Relaxed structures: In4Ga2P3As3

In In4Ga2P3As3 at 4 GPa, every Ga atom was replaced by B or Al. Each began in the structure of In4Ga2P3As3, and the atoms and the lattice relaxed at 4 GPa within its symmetry.

In4Ga2P3As3 (P3m1), at 4 GPa, relaxed in r2SCAN (our DFT code):
{"group": "P3m1", "cell": {"a": 4.066, "c": 20.024}, "sites": [["As", "1b", "1/3", "2/3", 0.4959], ["As", "1b", "1/3", "2/3", 0.9999], ["As", "1c", "2/3", "1/3", 0.6746], ["Ga", "1a", 0, 0, 0.208], ["Ga", "1a", 0, 0, 0.7121], ["In", "1b", "1/3", "2/3", 0.3671], ["In", "1b", "1/3", "2/3", 0.8711], ["In", "1c", "2/3", "1/3", 0.0492], ["In", "1c", "2/3", "1/3", 0.5452], ["P", "1a", 0, 0, 0.3241], ["P", "1a", 0, 0, 0.828], ["P", "1c", "2/3", "1/3", 0.1748]]}

In4Ga2P3As3 (P3m1), at 4 GPa, relaxed in LDA (Quantum ESPRESSO):
{"group": "P3m1", "cell": {"a": 4.018, "c": 19.765}, "sites": [["As", "1b", "1/3", "2/3", 0.4957], ["As", "1b", "1/3", "2/3", 0.9999], ["As", "1c", "2/3", "1/3", 0.6746], ["Ga", "1a", 0, 0, 0.2076], ["Ga", "1a", 0, 0, 0.712], ["In", "1b", "1/3", "2/3", 0.3668], ["In", "1b", "1/3", "2/3", 0.8711], ["In", "1c", "2/3", "1/3", 0.0496], ["In", "1c", "2/3", "1/3", 0.5452], ["P", "1a", 0, 0, 0.3241], ["P", "1a", 0, 0, 0.8283], ["P", "1c", "2/3", "1/3", 0.1751]]}

In4Ga2P3As3 (P3m1), at 4 GPa, relaxed in r2SCAN+rVV10 (our DFT code):
{"group": "P3m1", "cell": {"a": 4.052, "c": 19.966}, "sites": [["As", "1b", "1/3", "2/3", 0.4958], ["As", "1b", "1/3", "2/3", 0.9998], ["As", "1c", "2/3", "1/3", 0.6746], ["Ga", "1a", 0, 0, 0.2079], ["Ga", "1a", 0, 0, 0.712], ["In", "1b", "1/3", "2/3", 0.3672], ["In", "1b", "1/3", "2/3", 0.8711], ["In", "1c", "2/3", "1/3", 0.0493], ["In", "1c", "2/3", "1/3", 0.5453], ["P", "1a", 0, 0, 0.3241], ["P", "1a", 0, 0, 0.828], ["P", "1c", "2/3", "1/3", 0.1749]]}

In4Ga2P3As3 (P3m1), at 4 GPa, relaxed in OFR2 (VASP):
{"group": "P3m1", "cell": {"a": 4.047, "c": 19.931}, "sites": [["As", "1b", "1/3", "2/3", 0.4958], ["As", "1b", "1/3", "2/3", 0.9998], ["As", "1c", "2/3", "1/3", 0.6746], ["Ga", "1a", 0, 0, 0.208], ["Ga", "1a", 0, 0, 0.712], ["In", "1b", "1/3", "2/3", 0.3671], ["In", "1b", "1/3", "2/3", 0.8711], ["In", "1c", "2/3", "1/3", 0.0493], ["In", "1c", "2/3", "1/3", 0.5452], ["P", "1a", 0, 0, 0.3241], ["P", "1a", 0, 0, 0.828], ["P", "1c", "2/3", "1/3", 0.175]]}

In4Ga2P3As3 (P3m1), at 4 GPa, relaxed in PBE0 (VASP):
{"group": "P3m1", "cell": {"a": 4.058, "c": 20.022}, "sites": [["As", "1b", "1/3", "2/3", 0.4959], ["As", "1b", "1/3", "2/3", 0.9999], ["As", "1c", "2/3", "1/3", 0.6743], ["Ga", "1a", 0, 0, 0.2081], ["Ga", "1a", 0, 0, 0.7121], ["In", "1b", "1/3", "2/3", 0.3672], ["In", "1b", "1/3", "2/3", 0.8712], ["In", "1c", "2/3", "1/3", 0.0491], ["In", "1c", "2/3", "1/3", 0.5451], ["P", "1a", 0, 0, 0.3243], ["P", "1a", 0, 0, 0.8283], ["P", "1c", "2/3", "1/3", 0.1745]]}

In4B2P3As3 (P3m1), at 4 GPa, relaxed in r2SCAN (our DFT code):
{"group": "P3m1", "cell": {"a": 3.871, "c": 19.555}, "sites": [["As", "1b", "1/3", "2/3", 0.4932], ["As", "1b", "1/3", "2/3", 0.9968], ["As", "1c", "2/3", "1/3", 0.6844], ["B", "1a", 0, 0, 0.2125], ["B", "1a", 0, 0, 0.7158], ["In", "1b", "1/3", "2/3", 0.3631], ["In", "1b", "1/3", "2/3", 0.8667], ["In", "1c", "2/3", "1/3", 0.0561], ["In", "1c", "2/3", "1/3", 0.5525], ["P", "1a", 0, 0, 0.311], ["P", "1a", 0, 0, 0.8144], ["P", "1c", "2/3", "1/3", 0.1835]]}

In4B2P3As3 (P3m1), at 4 GPa, relaxed in PBEsol (our DFT code):
{"group": "P3m1", "cell": {"a": 3.837, "c": 19.52}, "sites": [["As", "1b", "1/3", "2/3", 0.4929], ["As", "1b", "1/3", "2/3", 0.9967], ["As", "1c", "2/3", "1/3", 0.6849], ["B", "1a", 0, 0, 0.2118], ["B", "1a", 0, 0, 0.7153], ["In", "1b", "1/3", "2/3", 0.3631], ["In", "1b", "1/3", "2/3", 0.8669], ["In", "1c", "2/3", "1/3", 0.057], ["In", "1c", "2/3", "1/3", 0.5533], ["P", "1a", 0, 0, 0.3102], ["P", "1a", 0, 0, 0.8138], ["P", "1c", "2/3", "1/3", 0.1841]]}

In4B2P3As3 (P3m1), at 4 GPa, relaxed in r2SCAN+rVV10 (our DFT code):
{"group": "P3m1", "cell": {"a": 3.854, "c": 19.528}, "sites": [["As", "1b", "1/3", "2/3", 0.4931], ["As", "1b", "1/3", "2/3", 0.9966], ["As", "1c", "2/3", "1/3", 0.6844], ["B", "1a", 0, 0, 0.2123], ["B", "1a", 0, 0, 0.7156], ["In", "1b", "1/3", "2/3", 0.3633], ["In", "1b", "1/3", "2/3", 0.8669], ["In", "1c", "2/3", "1/3", 0.0563], ["In", "1c", "2/3", "1/3", 0.5528], ["P", "1a", 0, 0, 0.3108], ["P", "1a", 0, 0, 0.8142], ["P", "1c", "2/3", "1/3", 0.1836]]}

In4B2P3As3 (P3m1), at 4 GPa, relaxed in HSE06 (our DFT code):
{"group": "P3m1", "cell": {"a": 3.857, "c": 19.566}, "sites": [["As", "1b", "1/3", "2/3", 0.4934], ["As", "1b", "1/3", "2/3", 0.9968], ["As", "1c", "2/3", "1/3", 0.684], ["B", "1a", 0, 0, 0.2132], ["B", "1a", 0, 0, 0.7162], ["In", "1b", "1/3", "2/3", 0.3636], ["In", "1b", "1/3", "2/3", 0.867], ["In", "1c", "2/3", "1/3", 0.0551], ["In", "1c", "2/3", "1/3", 0.5519], ["P", "1a", 0, 0, 0.3112], ["P", "1a", 0, 0, 0.8145], ["P", "1c", "2/3", "1/3", 0.183]]}

In4Al2P3As3 (P3m1), at 4 GPa, relaxed in r2SCAN (our DFT code):
{"group": "P3m1", "cell": {"a": 4.071, "c": 19.993}, "sites": [["Al", "1a", 0, 0, 0.2076], ["Al", "1a", 0, 0, 0.7115], ["As", "1b", "1/3", "2/3", 0.496], ["As", "1b", "1/3", "2/3", 0], ["As", "1c", "2/3", "1/3", 0.675], ["In", "1b", "1/3", "2/3", 0.3671], ["In", "1b", "1/3", "2/3", 0.871], ["In", "1c", "2/3", "1/3", 0.0493], ["In", "1c", "2/3", "1/3", 0.5452], ["P", "1a", 0, 0, 0.3239], ["P", "1a", 0, 0, 0.8278], ["P", "1c", "2/3", "1/3", 0.1755]]}

In4Al2P3As3 (P3m1), at 4 GPa, relaxed in PBEsol (our DFT code):
{"group": "P3m1", "cell": {"a": 4.057, "c": 19.893}, "sites": [["Al", "1a", 0, 0, 0.2072], ["Al", "1a", 0, 0, 0.7114], ["As", "1b", "1/3", "2/3", 0.0001], ["As", "1b", "1/3", "2/3", 0.4959], ["As", "1c", "2/3", "1/3", 0.675], ["In", "1b", "1/3", "2/3", 0.3668], ["In", "1b", "1/3", "2/3", 0.871], ["In", "1c", "2/3", "1/3", 0.0496], ["In", "1c", "2/3", "1/3", 0.5452], ["P", "1a", 0, 0, 0.3239], ["P", "1a", 0, 0, 0.8281], ["P", "1c", "2/3", "1/3", 0.1758]]}

In4Al2P3As3 (P3m1), at 4 GPa, relaxed in LDA (Quantum ESPRESSO):
{"group": "P3m1", "cell": {"a": 4.027, "c": 19.734}, "sites": [["Al", "1a", 0, 0, 0.2071], ["Al", "1a", 0, 0, 0.7114], ["As", "1b", "1/3", "2/3", 0.0001], ["As", "1b", "1/3", "2/3", 0.4959], ["As", "1c", "2/3", "1/3", 0.675], ["In", "1b", "1/3", "2/3", 0.3667], ["In", "1b", "1/3", "2/3", 0.8711], ["In", "1c", "2/3", "1/3", 0.0495], ["In", "1c", "2/3", "1/3", 0.5451], ["P", "1a", 0, 0, 0.3241], ["P", "1a", 0, 0, 0.8283], ["P", "1c", "2/3", "1/3", 0.1757]]}

In4Al2P3As3 (P3m1), at 4 GPa, relaxed in r2SCAN+rVV10 (our DFT code):
{"group": "P3m1", "cell": {"a": 4.059, "c": 19.938}, "sites": [["Al", "1a", 0, 0, 0.2075], ["Al", "1a", 0, 0, 0.7114], ["As", "1b", "1/3", "2/3", 0.496], ["As", "1b", "1/3", "2/3", 0.9999], ["As", "1c", "2/3", "1/3", 0.675], ["In", "1b", "1/3", "2/3", 0.3671], ["In", "1b", "1/3", "2/3", 0.8711], ["In", "1c", "2/3", "1/3", 0.0493], ["In", "1c", "2/3", "1/3", 0.5453], ["P", "1a", 0, 0, 0.3239], ["P", "1a", 0, 0, 0.8278], ["P", "1c", "2/3", "1/3", 0.1755]]}

In4Al2P3As3 (P3m1), at 4 GPa, relaxed in OFR2 (VASP):
{"group": "P3m1", "cell": {"a": 4.056, "c": 19.909}, "sites": [["Al", "1a", 0, 0, 0.2074], ["Al", "1a", 0, 0, 0.7114], ["As", "1b", "1/3", "2/3", 0], ["As", "1b", "1/3", "2/3", 0.496], ["As", "1c", "2/3", "1/3", 0.6749], ["In", "1b", "1/3", "2/3", 0.3671], ["In", "1b", "1/3", "2/3", 0.8711], ["In", "1c", "2/3", "1/3", 0.0494], ["In", "1c", "2/3", "1/3", 0.5452], ["P", "1a", 0, 0, 0.324], ["P", "1a", 0, 0, 0.8279], ["P", "1c", "2/3", "1/3", 0.1756]]}

In4Al2P3As3 (P3m1), at 4 GPa, relaxed in HSE06 (VASP):
{"group": "P3m1", "cell": {"a": 4.068, "c": 19.975}, "sites": [["Al", "1a", 0, 0, 0.2076], ["Al", "1a", 0, 0, 0.7116], ["As", "1b", "1/3", "2/3", 0.0001], ["As", "1b", "1/3", "2/3", 0.496], ["As", "1c", "2/3", "1/3", 0.6749], ["In", "1b", "1/3", "2/3", 0.3669], ["In", "1b", "1/3", "2/3", 0.871], ["In", "1c", "2/3", "1/3", 0.0493], ["In", "1c", "2/3", "1/3", 0.5451], ["P", "1a", 0, 0, 0.324], ["P", "1a", 0, 0, 0.828], ["P", "1c", "2/3", "1/3", 0.1754]]}

In4Al2P3As3 (P3m1), at 4 GPa, relaxed in PBE0 (VASP):
{"group": "P3m1", "cell": {"a": 4.062, "c": 19.972}, "sites": [["Al", "1a", 0, 0, 0.2076], ["Al", "1a", 0, 0, 0.7117], ["As", "1b", "1/3", "2/3", 0], ["As", "1b", "1/3", "2/3", 0.496], ["As", "1c", "2/3", "1/3", 0.6749], ["In", "1b", "1/3", "2/3", 0.367], ["In", "1b", "1/3", "2/3", 0.8711], ["In", "1c", "2/3", "1/3", 0.0493], ["In", "1c", "2/3", "1/3", 0.5452], ["P", "1a", 0, 0, 0.324], ["P", "1a", 0, 0, 0.828], ["P", "1c", "2/3", "1/3", 0.1754]]}
